Relaxed structures: Ti5WRu6

The outermost plane of Ru on both faces of a (001) film of Ti5WRu6 was replaced by Al, Rh or Ir. The film has 24 atoms in its cell. They relaxed, at the in-plane lattice that an earlier step gave it.

A (001) film of Ti5WRu6, about 13 Å thick ({110} on the underlying cubic axes), relaxed in PBEsol:
24
Lattice="6.1082 0 0 0 4.3129 0 0 0 23.8367" pbc="T T F"
Ti 0 0 6.419
Ti 3.054 0 6.46
Ru 1.533 2.156 6.678
Ru 4.575 2.156 6.678
W 0 2.156 8.637
Ru 1.521 0 8.689
Ru 4.587 0 8.689
Ti 3.054 2.156 8.652
Ti 0 0 10.845
Ru 1.529 2.156 10.837
Ru 4.579 2.156 10.837
Ti 3.054 0 10.852
Ru 1.525 0 13
Ru 4.584 0 13
Ti 0 2.156 12.985
Ti 3.054 2.156 12.992
Ru 1.533 2.156 15.148
Ru 4.575 2.156 15.148
Ti 0 0 15.185
W 3.054 0 15.2
Ru 1.521 0 17.159
Ru 4.587 0 17.159
Ti 0 2.156 17.377
Ti 3.054 2.156 17.418

A (001) film of Ti5WRu6, about 13 Å thick ({110} on the underlying cubic axes), relaxed in r2SCAN:
24
Lattice="6.1082 0 0 0 4.3129 0 0 0 23.8367" pbc="T T F"
Ti 0 0 6.337
Ti 3.054 0 6.381
Ru 1.532 2.156 6.631
Ru 4.576 2.156 6.631
W 0 2.156 8.593
Ti 3.054 2.156 8.613
Ru 1.517 0 8.662
Ru 4.591 0 8.662
Ti 0 0 10.833
Ti 3.054 0 10.838
Ru 1.527 2.156 10.825
Ru 4.581 2.156 10.825
Ru 1.527 0 13.012
Ru 4.582 0 13.012
Ti 0 2.156 12.999
Ti 3.054 2.156 13.004
Ti 0 0 15.224
W 3.054 0 15.243
Ru 1.537 2.156 15.175
Ru 4.571 2.156 15.175
Ru 1.522 0 17.205
Ru 4.586 0 17.205
Ti 0 2.156 17.455
Ti 3.054 2.156 17.499

A (001) film of Ti5WRu6, about 13 Å thick ({110} on the underlying cubic axes), with Al for the outermost Ru, relaxed in PBEsol:
24
Lattice="6.1082 0 0 0 4.3129 0 0 0 24.0013" pbc="T T F"
Al 1.536 2.156 6.286
Al 4.572 2.156 6.286
Ti 0 0 6.68
Ti 3.054 0 6.719
W 0 2.156 8.705
Ru 1.55 0 8.787
Ru 4.558 0 8.787
Ti 3.054 2.156 8.776
Ti 0 0 10.869
Ru 1.533 2.156 10.922
Ru 4.576 2.156 10.922
Ti 3.054 0 10.965
Ti 0 2.156 13.036
Ru 1.522 0 13.08
Ru 4.587 0 13.08
Ti 3.054 2.156 13.132
Ti 0 0 15.225
Ru 1.504 2.156 15.214
Ru 4.604 2.156 15.214
W 3.054 0 15.296
Ti 0 2.156 17.282
Ti 3.054 2.156 17.321
Al 1.518 0 17.715
Al 4.59 0 17.715

A (001) film of Ti5WRu6, about 13 Å thick ({110} on the underlying cubic axes), with Al for the outermost Ru, relaxed in r2SCAN:
24
Lattice="6.1082 0 0 0 4.3129 0 0 0 24.0013" pbc="T T F"
Al 1.539 2.156 6.229
Al 4.569 2.156 6.229
Ti 0 0 6.599
Ti 3.054 0 6.647
W 0 2.156 8.66
Ti 3.054 2.156 8.737
Ru 1.542 0 8.756
Ru 4.566 0 8.756
Ti 0 0 10.867
Ti 3.054 0 10.949
Ru 1.529 2.156 10.909
Ru 4.579 2.156 10.909
Ru 1.525 0 13.092
Ru 4.583 0 13.092
Ti 0 2.156 13.052
Ti 3.054 2.156 13.134
Ru 1.512 2.156 15.245
Ru 4.596 2.156 15.245
Ti 0 0 15.264
W 3.054 0 15.341
Ti 0 2.156 17.354
Ti 3.054 2.156 17.402
Al 1.515 0 17.772
Al 4.593 0 17.772

A (001) film of Ti5WRu6, about 13 Å thick ({110} on the underlying cubic axes), with Rh for the outermost Ru, relaxed in PBEsol:
24
Lattice="6.1082 0 0 0 4.3129 0 0 0 24.0013" pbc="T T F"
Ti 0 0 6.481
Ti 3.054 0 6.493
Rh 1.536 2.156 6.733
Rh 4.572 2.156 6.733
Ru 1.526 0 8.749
Ru 4.582 0 8.749
Ti 3.054 2.156 8.749
W 0 2.156 8.77
Ti 0 0 10.909
Ti 3.054 0 10.935
Ru 1.534 2.156 10.924
Ru 4.575 2.156 10.924
Ru 1.52 0 13.077
Ru 4.588 0 13.077
Ti 0 2.156 13.067
Ti 3.054 2.156 13.092
W 3.054 0 15.231
Ti 0 0 15.252
Ru 1.528 2.156 15.252
Ru 4.58 2.156 15.252
Rh 1.518 0 17.269
Rh 4.59 0 17.269
Ti 0 2.156 17.508
Ti 3.054 2.156 17.52

A (001) film of Ti5WRu6, about 13 Å thick ({110} on the underlying cubic axes), with Rh for the outermost Ru, relaxed in r2SCAN:
24
Lattice="6.1082 0 0 0 4.3129 0 0 0 24.0013" pbc="T T F"
Ti 0 0 6.394
Ti 3.054 0 6.419
Rh 1.532 2.156 6.685
Rh 4.577 2.156 6.685
Ru 1.521 0 8.719
Ru 4.587 0 8.719
W 0 2.156 8.729
Ti 3.054 2.156 8.711
Ti 0 0 10.902
Ti 3.054 0 10.921
Ru 1.531 2.156 10.91
Ru 4.577 2.156 10.91
Ru 1.523 0 13.092
Ru 4.585 0 13.092
Ti 0 2.156 13.08
Ti 3.054 2.156 13.1
Ti 0 0 15.291
W 3.054 0 15.272
Ru 1.533 2.156 15.283
Ru 4.575 2.156 15.283
Rh 1.523 0 17.316
Rh 4.586 0 17.316
Ti 0 2.156 17.582
Ti 3.054 2.156 17.607

A (001) film of Ti5WRu6, about 13 Å thick ({110} on the underlying cubic axes), with Ir for the outermost Ru, relaxed in PBEsol:
24
Lattice="6.1082 0 0 0 4.3129 0 0 0 24.0013" pbc="T T F"
Ti 0 0 6.412
Ti 3.054 0 6.442
Ir 1.534 2.156 6.723
Ir 4.574 2.156 6.723
Ru 1.524 0 8.75
Ru 4.584 0 8.75
W 0 2.156 8.769
Ti 3.054 2.156 8.755
Ti 0 0 10.91
Ti 3.054 0 10.933
Ru 1.533 2.156 10.925
Ru 4.575 2.156 10.925
Ru 1.521 0 13.076
Ru 4.587 0 13.076
Ti 0 2.156 13.068
Ti 3.054 2.156 13.091
Ti 0 0 15.246
W 3.054 0 15.232
Ru 1.53 2.156 15.252
Ru 4.578 2.156 15.252
Ir 1.52 0 17.278
Ir 4.588 0 17.278
Ti 0 2.156 17.559
Ti 3.054 2.156 17.589

A (001) film of Ti5WRu6, about 13 Å thick ({110} on the underlying cubic axes), with Ir for the outermost Ru, relaxed in r2SCAN:
24
Lattice="6.1082 0 0 0 4.3129 0 0 0 24.0013" pbc="T T F"
Ti 0 0 6.319
Ti 3.054 0 6.367
Ir 1.531 2.156 6.672
Ir 4.578 2.156 6.672
Ru 1.519 0 8.721
Ru 4.589 0 8.721
W 0 2.156 8.722
Ti 3.054 2.156 8.713
Ti 0 0 10.903
Ti 3.054 0 10.918
Ru 1.53 2.156 10.909
Ru 4.578 2.156 10.909
Ru 1.524 0 13.093
Ru 4.584 0 13.093
Ti 0 2.156 13.083
Ti 3.054 2.156 13.098
Ti 0 0 15.288
W 3.054 0 15.28
Ru 1.535 2.156 15.281
Ru 4.573 2.156 15.281
Ir 1.524 0 17.329
Ir 4.585 0 17.329
Ti 0 2.156 17.635
Ti 3.054 2.156 17.683
